Relaxed structures: PbCd2S3

A uniaxial stress strained PbCd2S3 along [010]. Positive strain is tensile. Indices refer to the conventional cell of the ordered crystal (Cc). The atoms and the rest of the lattice relaxed, so that the only stress is the imposed one.

PbCd2S3 (Cc), relaxed in PBEsol (VASP):
{"group": "Cc", "cell": {"a": 7.348, "b": 13.585, "c": 6.955, "beta": 110.13}, "sites": [["Cd", "4a", 0.2395, 0.257, 0.4921], ["Cd", "4a", 0.2579, 0.4185, 0.9986], ["Pb", "4a", 0.2527, 0.0896, 0.0401], ["S", "4a", 0.102, 0.273, 0.107], ["S", "4a", 0.1207, 0.1046, 0.6248], ["S", "4a", 0.1522, 0.42, 0.6124]]}

PbCd2S3 (Cc), -1.2% uniaxial strain along [010], relaxed in PBEsol (VASP):
{"group": "Cc", "cell": {"a": 7.441, "b": 13.428, "c": 6.987, "beta": 110.86}, "sites": [["Cd", "4a", 0.2413, 0.4179, 0.0016], ["Cd", "4a", 0.2611, 0.2563, 0.5092], ["Pb", "4a", 0.2435, 0.0896, 0.9584], ["S", "4a", 0.3469, 0.42, 0.3872], ["S", "4a", 0.3811, 0.1041, 0.374], ["S", "4a", 0.4012, 0.2728, 0.8946]]}

PbCd2S3 (Cc), -2.4% uniaxial strain along [010], relaxed in PBEsol (VASP):
{"group": "Cc", "cell": {"a": 7.531, "b": 13.264, "c": 7.018, "beta": 111.54}, "sites": [["Cd", "4a", 0.2382, 0.2554, 0.4894], ["Cd", "4a", 0.2595, 0.4173, 0.9983], ["Pb", "4a", 0.2599, 0.0896, 0.0432], ["S", "4a", 0.0959, 0.2725, 0.1038], ["S", "4a", 0.1173, 0.1034, 0.6271], ["S", "4a", 0.1541, 0.4199, 0.6132]]}

PbCd2S3 (Cc), -3.6% uniaxial strain along [010], relaxed in PBEsol (VASP):
{"group": "Cc", "cell": {"a": 7.617, "b": 13.101, "c": 7.047, "beta": 112.19}, "sites": [["Cd", "4a", 0.2396, 0.4169, 0.0015], ["Cd", "4a", 0.2624, 0.2546, 0.5121], ["Pb", "4a", 0.2371, 0.0896, 0.9552], ["S", "4a", 0.3451, 0.4198, 0.3862], ["S", "4a", 0.3839, 0.1026, 0.3719], ["S", "4a", 0.4069, 0.2722, 0.8981]]}

PbCd2S3 (Cc), -3.6% uniaxial strain along [010], other dimensions held, relaxed in PBEsol (VASP):
{"group": "Cc", "cell": {"a": 7.345, "b": 13.101, "c": 6.953, "beta": 110.09}, "sites": [["Cd", "4a", 0.2324, 0.2555, 0.4816], ["Cd", "4a", 0.2631, 0.4172, 0.9948], ["Pb", "4a", 0.2599, 0.0894, 0.0501], ["S", "4a", 0.0922, 0.2741, 0.1006], ["S", "4a", 0.1215, 0.1044, 0.6348], ["S", "4a", 0.156, 0.4205, 0.613]]}
